Relaxed structures: VAl3

In VAl3, every V atom was replaced by Mg or Zr. Each began in the structure of VAl3, and the atoms and the lattice relaxed within its symmetry.

VAl3 (I4/mmm), relaxed in MS-B86bl (VASP):
{"group": "I4/mmm", "cell": {"a": 3.773, "c": 8.297}, "sites": [["Al", "2b", 0, 0, 0.5], ["Al", "4d", 0, 0.5, 0.25], ["V", "2a", 0, 0, 0]]}

VAl3 (I4/mmm), relaxed in HSEsol (VASP):
{"group": "I4/mmm", "cell": {"a": 3.712, "c": 8.198}, "sites": [["Al", "2b", 0, 0, 0.5], ["Al", "4d", 0, 0.5, 0.25], ["V", "2a", 0, 0, 0]]}

MgAl3 (I4/mmm), relaxed in r2SCAN (VASP):
{"group": "I4/mmm", "cell": {"a": 4.087, "c": 8.263}, "sites": [["Al", "2b", 0, 0, 0.5], ["Al", "4d", 0, 0.5, 0.25], ["Mg", "2a", 0, 0, 0]]}

MgAl3 (I4/mmm), relaxed in PBEsol (VASP):
{"group": "I4/mmm", "cell": {"a": 4.101, "c": 8.312}, "sites": [["Al", "2b", 0, 0, 0.5], ["Al", "4d", 0, 0.5, 0.25], ["Mg", "2a", 0, 0, 0]]}

MgAl3 (I4/mmm), relaxed in LDA (GPAW):
{"group": "I4/mmm", "cell": {"a": 4.064, "c": 8.237}, "sites": [["Al", "2b", 0, 0, 0.5], ["Al", "4d", 0, 0.5, 0.25], ["Mg", "2a", 0, 0, 0]]}

MgAl3 (I4/mmm), relaxed in MS-B86bl (VASP):
{"group": "I4/mmm", "cell": {"a": 4.13, "c": 8.384}, "sites": [["Al", "2b", 0, 0, 0.5], ["Al", "4d", 0, 0.5, 0.25], ["Mg", "2a", 0, 0, 0]]}

MgAl3 (I4/mmm), relaxed in HSE06 (VASP):
{"group": "I4/mmm", "cell": {"a": 4.13, "c": 8.267}, "sites": [["Al", "2b", 0, 0, 0.5], ["Al", "4d", 0, 0.5, 0.25], ["Mg", "2a", 0, 0, 0]]}

MgAl3 (I4/mmm), relaxed in HSEsol (VASP):
{"group": "I4/mmm", "cell": {"a": 4.11, "c": 8.227}, "sites": [["Al", "2b", 0, 0, 0.5], ["Al", "4d", 0, 0.5, 0.25], ["Mg", "2a", 0, 0, 0]]}

ZrAl3 (I4/mmm), relaxed in r2SCAN (VASP):
{"group": "I4/mmm", "cell": {"a": 3.943, "c": 8.969}, "sites": [["Al", "2b", 0, 0, 0.5], ["Al", "4d", 0, 0.5, 0.25], ["Zr", "2a", 0, 0, 0]]}

ZrAl3 (I4/mmm), relaxed in LDA (GPAW):
{"group": "I4/mmm", "cell": {"a": 3.898, "c": 8.881}, "sites": [["Al", "2b", 0, 0, 0.5], ["Al", "4d", 0, 0.5, 0.25], ["Zr", "2a", 0, 0, 0]]}

ZrAl3 (I4/mmm), relaxed in MS-B86bl (VASP):
{"group": "I4/mmm", "cell": {"a": 3.961, "c": 9.011}, "sites": [["Al", "2b", 0, 0, 0.5], ["Al", "4d", 0, 0.5, 0.25], ["Zr", "2a", 0, 0, 0]]}

ZrAl3 (I4/mmm), relaxed in HSE06 (VASP):
{"group": "I4/mmm", "cell": {"a": 3.941, "c": 8.99}, "sites": [["Al", "2b", 0, 0, 0.5], ["Al", "4d", 0, 0.5, 0.25], ["Zr", "2a", 0, 0, 0]]}

ZrAl3 (I4/mmm), relaxed in HSEsol (VASP):
{"group": "I4/mmm", "cell": {"a": 3.92, "c": 8.939}, "sites": [["Al", "2b", 0, 0, 0.5], ["Al", "4d", 0, 0.5, 0.25], ["Zr", "2a", 0, 0, 0]]}

MgAl3 (I4/mmm), held on the lattice of VAl3, relaxed in r2SCAN (VASP):
{"group": "I4/mmm", "cell": {"a": 3.742, "c": 8.236}, "sites": [["Al", "2b", 0, 0, 0.5], ["Al", "4d", 0, 0.5, 0.25], ["Mg", "2a", 0, 0, 0]]}

MgAl3 (I4/mmm), held on the lattice of VAl3, relaxed in PBEsol (VASP):
{"group": "I4/mmm", "cell": {"a": 3.739, "c": 8.249}, "sites": [["Al", "2b", 0, 0, 0.5], ["Al", "4d", 0, 0.5, 0.25], ["Mg", "2a", 0, 0, 0]]}

MgAl3 (I4/mmm), held on the lattice of VAl3, relaxed in LDA (GPAW):
{"group": "I4/mmm", "cell": {"a": 3.707, "c": 8.188}, "sites": [["Al", "2b", 0, 0, 0.5], ["Al", "4d", 0, 0.5, 0.25], ["Mg", "2a", 0, 0, 0]]}

MgAl3 (I4/mmm), held on the lattice of VAl3, relaxed in MS-B86bl (VASP):
{"group": "I4/mmm", "cell": {"a": 3.773, "c": 8.297}, "sites": [["Al", "2b", 0, 0, 0.5], ["Al", "4d", 0, 0.5, 0.25], ["Mg", "2a", 0, 0, 0]]}

MgAl3 (I4/mmm), held on the lattice of VAl3, relaxed in HSE06 (VASP):
{"group": "I4/mmm", "cell": {"a": 3.734, "c": 8.245}, "sites": [["Al", "2b", 0, 0, 0.5], ["Al", "4d", 0, 0.5, 0.25], ["Mg", "2a", 0, 0, 0]]}

MgAl3 (I4/mmm), held on the lattice of VAl3, relaxed in HSEsol (VASP):
{"group": "I4/mmm", "cell": {"a": 3.712, "c": 8.197}, "sites": [["Al", "2b", 0, 0, 0.5], ["Al", "4d", 0, 0.5, 0.25], ["Mg", "2a", 0, 0, 0]]}
